Relaxed structures: YIrGe

One point defect at a time was put into YIrGe: Ge vacancy; Ir vacancy. The perfect cell has 24 atoms. Its lattice was held, and the atoms relaxed.

YIrGe (Pnma), relaxed in r2SCAN:
{"group": "Pnma", "cell": {"a": 6.874, "b": 4.288, "c": 7.6}, "sites": [["Ge", "4c", 0.2065, 0.75, 0.3904], ["Ir", "4c", 0.1596, 0.25, 0.5654], ["Y", "4c", 0.0047, 0.25, 0.1921]]}

YIrGe (Pnma), relaxed in PBEsol:
{"group": "Pnma", "cell": {"a": 6.811, "b": 4.261, "c": 7.546}, "sites": [["Ge", "4c", 0.2086, 0.75, 0.3893], ["Ir", "4c", 0.1595, 0.25, 0.5653], ["Y", "4c", 0.0051, 0.25, 0.1912]]}

A neutral Ge vacancy in YIrGe (Pnma), 24-atom cell, relaxed in r2SCAN:
23
Lattice="-6.8739 4.2881 0 6.8739 4.2881 0 0 -4.2881 -7.6001" pbc="T T T"
Ir -2.405 1.072 -7.256
Ir 4.539 1.072 -7.111
Ge -4.938 1.072 -6.803
Ge 2.079 1.072 -6.755
Y -0.073 -0.89 -6.004
Y -0.073 3.034 -6.004
Y -3.44 3.137 -5.275
Y 3.434 3.295 -5.275
Ge 5.502 1.072 -4.733
Ir 1.339 1.072 -4.302
Ir 1.176 5.36 -4.328
Ir 5.692 3.063 -3.206
Ir -1.182 3.369 -3.206
Ge -5.491 3.201 -2.986
Ge 1.383 3.232 -2.986
Y -3.307 1.072 -2.433
Y 3.481 1.072 -2.412
Y 0.033 1.072 -1.504
Y 0.077 5.36 -1.432
Ge -2.052 3.183 -0.793
Ge 4.822 3.25 -0.793
Ir -4.58 3.201 -0.481
Ir 2.294 3.231 -0.481

A neutral Ge vacancy in YIrGe (Pnma), 24-atom cell, relaxed in PBEsol:
23
Lattice="-6.8111 4.261 0 6.8111 4.261 0 0 -4.261 -7.5462" pbc="T T T"
Ir -2.4 1.065 -7.2
Ir 4.492 1.065 -7.046
Ge -4.912 1.065 -6.744
Ge 2.039 1.065 -6.696
Y -0.078 -0.887 -5.983
Y -0.078 3.018 -5.983
Y -3.401 3.114 -5.231
Y 3.41 3.277 -5.231
Ge 5.448 1.065 -4.69
Ir 1.259 1.065 -4.261
Ir 1.158 5.326 -4.291
Ir 5.657 3.077 -3.198
Ir -1.154 3.315 -3.198
Ge -5.409 3.178 -2.952
Ge 1.402 3.213 -2.952
Y -3.269 1.065 -2.42
Y 3.452 1.065 -2.402
Y 0.036 1.065 -1.479
Y 0.064 5.326 -1.426
Ge -2.016 3.162 -0.796
Ge 4.795 3.23 -0.796
Ir -4.537 3.182 -0.485
Ir 2.275 3.209 -0.485

A neutral Ir vacancy in YIrGe (Pnma), 24-atom cell, relaxed in r2SCAN:
23
Lattice="-6.8739 4.2881 0 6.8739 4.2881 0 0 -4.2881 -7.6001" pbc="T T T"
Ir 4.519 1.072 -7.073
Ge -4.865 1.072 -6.874
Ge 2 1.072 -6.768
Y 0.007 -1.144 -6.139
Y 0.007 3.288 -6.139
Y -3.478 3.164 -5.304
Y 3.395 3.268 -5.304
Ge 5.39 1.072 -4.628
Ge -1.349 1.072 -4.472
Ir 1.147 1.072 -4.332
Ir 1.079 5.36 -4.301
Ir -1.102 -1.107 -3.304
Ir -1.102 3.251 -3.304
Ge -5.449 3.207 -2.988
Ge 1.425 3.225 -2.988
Y -3.42 1.072 -2.338
Y 3.466 1.072 -2.254
Y 0.025 1.072 -1.472
Y 0.045 5.36 -1.442
Ge -2.009 3.208 -0.807
Ge 4.865 3.224 -0.807
Ir -4.562 3.189 -0.53
Ir 2.311 3.243 -0.53

A neutral Ir vacancy in YIrGe (Pnma), 24-atom cell, relaxed in PBEsol:
23
Lattice="-6.8111 4.261 0 6.8111 4.261 0 0 -4.261 -7.5462" pbc="T T T"
Ir 4.476 1.065 -7.032
Ge -4.811 1.065 -6.813
Ge 1.967 1.065 -6.711
Y 0.006 -1.134 -6.098
Y 0.006 3.264 -6.098
Y -3.445 3.15 -5.258
Y 3.367 3.242 -5.258
Ge 5.328 1.065 -4.601
Ge -1.353 1.065 -4.462
Ir 1.136 1.065 -4.296
Ir 1.072 5.326 -4.285
Ir -1.096 -1.1 -3.273
Ir -1.096 3.23 -3.273
Ge -5.387 3.187 -2.963
Ge 1.424 3.204 -2.963
Y -3.384 1.065 -2.334
Y 3.434 1.065 -2.249
Y 0.024 1.065 -1.452
Y 0.047 5.326 -1.43
Ge -1.986 3.197 -0.803
Ge 4.826 3.194 -0.803
Ir -4.523 3.166 -0.525
Ir 2.288 3.225 -0.525
